Relaxed structures: Hf5Si4

In Hf5Si4, one Si atom in 16 (site 1 of 2) was replaced by As, Sn or Sb. All runs used one cell of 36 atoms, in which the atoms and the lattice relaxed.

As substituting for Si (site 1 of 2) in Hf5Si4 (P41212), 1 in 16, relaxed in r2SCAN:
36
Lattice="7.0442 -0.0006 -0.0191 -0.0006 7.0358 0.0031 -0.0349 0.0056 12.849" pbc="T T T"
Hf 1.221 1.224 0.005
Hf 3.522 5.958 0.422
Si 1.385 3.859 0.807
Si 5.589 1.025 0.933
Hf 3.502 2.484 1.62
Hf 0 6.001 1.588
Si 4.954 4.543 2.267
Si 2.119 0.336 2.396
Hf 7.027 2.445 2.769
Hf 2.285 4.741 3.208
Hf 4.595 0.008 3.627
Si 6.698 4.912 4.01
Si 2.489 2.079 4.148
Hf 4.559 3.52 4.784
Hf 1.031 7.029 4.836
Si 6.018 1.436 5.476
Si 3.174 5.632 5.595
Hf 1.068 3.507 6.006
Hf 5.81 5.811 6.41
Hf 3.521 1.057 6.824
Si 5.638 3.18 7.227
Si 1.429 6.014 7.353
Hf -0.008 1.035 8.016
Hf 3.522 4.567 8.041
Si 2.11 2.492 8.613
Si 4.916 6.7 8.81
Hf -0.018 4.637 9.215
Hf 4.696 2.29 9.621
Hf 2.441 7.009 10.038
As 0.253 2.153 10.489
Si 4.509 4.956 10.56
Hf 2.442 3.518 11.2
Hf 5.951 7.032 11.271
Si 0.993 5.611 11.909
Si 3.814 1.402 12.029
Hf 5.874 3.566 12.465

As substituting for Si (site 1 of 2) in Hf5Si4 (P41212), 1 in 16, relaxed in PBEsol:
36
Lattice="7.0049 -0.0003 -0.0156 -0.0003 6.9975 0.0027 -0.0285 0.0049 12.7672" pbc="T T T"
Hf 1.211 1.214 0.005
Hf 3.504 5.918 0.414
Si 1.373 3.828 0.807
Si 5.56 1.016 0.934
Hf 3.484 2.468 1.611
Hf 0.003 5.967 1.578
Si 4.928 4.517 2.249
Si 2.115 0.324 2.377
Hf 6.99 2.424 2.76
Hf 2.278 4.712 3.188
Hf 4.578 0.01 3.602
Si 6.672 4.879 3.992
Si 2.48 2.067 4.126
Hf 4.536 3.503 4.756
Hf 1.029 6.989 4.806
Si 5.989 1.43 5.438
Si 3.168 5.609 5.558
Hf 1.071 3.487 5.972
Hf 5.783 5.783 6.372
Hf 3.501 1.06 6.778
Si 5.614 3.173 7.188
Si 1.424 5.983 7.312
Hf -0.008 1.032 7.965
Hf 3.506 4.544 7.992
Si 2.096 2.482 8.562
Si 4.884 6.674 8.752
Hf -0.013 4.61 9.161
Hf 4.674 2.282 9.563
Hf 2.42 6.975 9.972
As 0.253 2.143 10.422
Si 4.486 4.931 10.502
Hf 2.431 3.495 11.131
Hf 5.925 6.998 11.199
Si 0.991 5.578 11.83
Si 3.79 1.386 11.95
Hf 5.85 3.541 12.385

Sn substituting for Si (site 1 of 2) in Hf5Si4 (P41212), 1 in 16, relaxed in r2SCAN:
36
Lattice="7.0839 0.0053 -0.0136 0.0053 7.0639 -0.002 -0.0248 -0.0037 12.9111" pbc="T T T"
Hf 1.248 1.204 0.068
Hf 3.556 5.99 0.452
Si 1.386 3.864 0.824
Si 5.625 1.036 0.962
Hf 3.52 2.496 1.633
Hf 7.081 6.022 1.585
Si 4.982 4.559 2.3
Si 2.134 0.33 2.43
Hf 7.061 2.462 2.791
Hf 2.297 4.758 3.23
Hf 4.611 0.004 3.651
Si 6.734 4.937 4.033
Si 2.508 2.085 4.172
Hf 4.578 3.543 4.812
Hf 1.041 7.057 4.855
Si 6.045 1.453 5.467
Si 3.204 5.663 5.613
Hf 1.075 3.524 6.013
Hf 5.847 5.838 6.426
Hf 3.545 1.063 6.85
Si 5.681 3.198 7.257
Si 1.468 6.04 7.367
Hf -0.003 1.025 7.966
Hf 3.555 4.581 8.052
Si 2.121 2.504 8.647
Si 4.965 6.729 8.843
Hf -0.01 4.715 9.202
Hf 4.687 2.28 9.638
Hf 2.499 7.014 10.093
Sn 0.279 2.161 10.536
Si 4.584 4.942 10.556
Hf 2.557 3.558 11.31
Hf 5.964 6.987 11.375
Si 1.033 5.628 11.969
Si 3.85 1.392 12.095
Hf 5.87 3.603 12.587

Sn substituting for Si (site 1 of 2) in Hf5Si4 (P41212), 1 in 16, relaxed in PBEsol:
36
Lattice="7.0448 0.0046 -0.0127 0.0046 7.0249 -0.0027 -0.0232 -0.0049 12.8277" pbc="T T T"
Hf 1.237 1.192 0.067
Hf 3.534 5.948 0.44
Si 1.372 3.831 0.821
Si 5.594 1.026 0.961
Hf 3.5 2.478 1.624
Hf 7.045 5.985 1.576
Si 4.954 4.532 2.28
Si 2.13 0.316 2.41
Hf 7.023 2.439 2.78
Hf 2.288 4.727 3.208
Hf 4.593 0.005 3.623
Si 6.707 4.902 4.011
Si 2.498 2.071 4.15
Hf 4.554 3.524 4.782
Hf 1.037 7.017 4.823
Si 6.016 1.446 5.428
Si 3.196 5.638 5.572
Hf 1.077 3.504 5.979
Hf 5.818 5.809 6.385
Hf 3.524 1.066 6.803
Si 5.656 3.191 7.217
Si 1.462 6.01 7.324
Hf -0.004 1.022 7.915
Hf 3.537 4.557 8.001
Si 2.105 2.494 8.589
Si 4.932 6.701 8.783
Hf -0.006 4.693 9.148
Hf 4.657 2.27 9.577
Hf 2.475 6.977 10.022
Sn 0.27 2.152 10.47
Si 4.559 4.912 10.494
Hf 2.539 3.536 11.235
Hf 5.93 6.95 11.301
Si 1.022 5.592 11.884
Si 3.819 1.377 12.013
Hf 5.838 3.577 12.507

Sb substituting for Si (site 1 of 2) in Hf5Si4 (P41212), 1 in 16, relaxed in r2SCAN:
36
Lattice="7.079 0.0051 -0.0215 0.0051 7.0589 0.001 -0.0391 0.0019 12.9149" pbc="T T T"
Hf 1.241 1.208 0.061
Hf 3.545 5.982 0.446
Si 1.382 3.865 0.821
Si 5.614 1.033 0.96
Hf 3.514 2.494 1.635
Hf 7.075 6.019 1.581
Si 4.975 4.558 2.295
Si 2.128 0.331 2.428
Hf 7.056 2.459 2.789
Hf 2.293 4.754 3.229
Hf 4.61 0.005 3.645
Si 6.728 4.932 4.029
Si 2.503 2.086 4.171
Hf 4.577 3.538 4.806
Hf 1.039 7.052 4.859
Si 6.042 1.45 5.471
Si 3.197 5.654 5.61
Hf 1.073 3.521 6.025
Hf 5.841 5.834 6.426
Hf 3.547 1.056 6.84
Si 5.67 3.197 7.253
Si 1.458 6.034 7.367
Hf -0.006 1.025 7.982
Hf 3.551 4.587 8.057
Si 2.131 2.504 8.615
Si 4.954 6.727 8.842
Hf -0.021 4.723 9.222
Hf 4.671 2.284 9.643
Hf 2.481 7.016 10.082
Sb 0.257 2.167 10.543
Si 4.558 4.951 10.563
Hf 2.525 3.563 11.297
Hf 5.942 6.995 11.375
Si 1.015 5.634 11.978
Si 3.828 1.399 12.099
Hf 5.839 3.61 12.596

Sb substituting for Si (site 1 of 2) in Hf5Si4 (P41212), 1 in 16, relaxed in PBEsol:
36
Lattice="7.0395 0.0049 -0.0194 0.0049 7.0201 0.0001 -0.0353 0.0002 12.8313" pbc="T T T"
Hf 1.231 1.197 0.061
Hf 3.525 5.941 0.435
Si 1.369 3.832 0.819
Si 5.584 1.023 0.959
Hf 3.494 2.477 1.626
Hf 0 5.978 1.592
Si 4.947 4.531 2.276
Si 2.125 0.317 2.409
Hf 7.018 2.438 2.778
Hf 2.285 4.723 3.208
Hf 4.592 0.007 3.619
Si 6.702 4.898 4.009
Si 2.493 2.072 4.149
Hf 4.553 3.52 4.777
Hf 1.036 7.011 4.827
Si 6.013 1.444 5.433
Si 3.19 5.63 5.57
Hf 1.075 3.5 5.99
Hf 5.813 5.805 6.386
Hf 3.527 1.058 6.793
Si 5.646 3.189 7.214
Si 1.453 6.004 7.324
Hf -0.006 1.021 7.931
Hf 3.533 4.563 8.006
Si 2.115 2.494 8.559
Si 4.922 6.699 8.782
Hf -0.015 4.697 9.166
Hf 4.644 2.274 9.582
Hf 2.459 6.979 10.012
Sb 0.252 2.158 10.476
Si 4.534 4.921 10.502
Hf 2.51 3.539 11.223
Hf 5.911 6.958 11.301
Si 1.008 5.599 11.894
Si 3.8 1.384 12.017
Hf 5.812 3.584 12.515
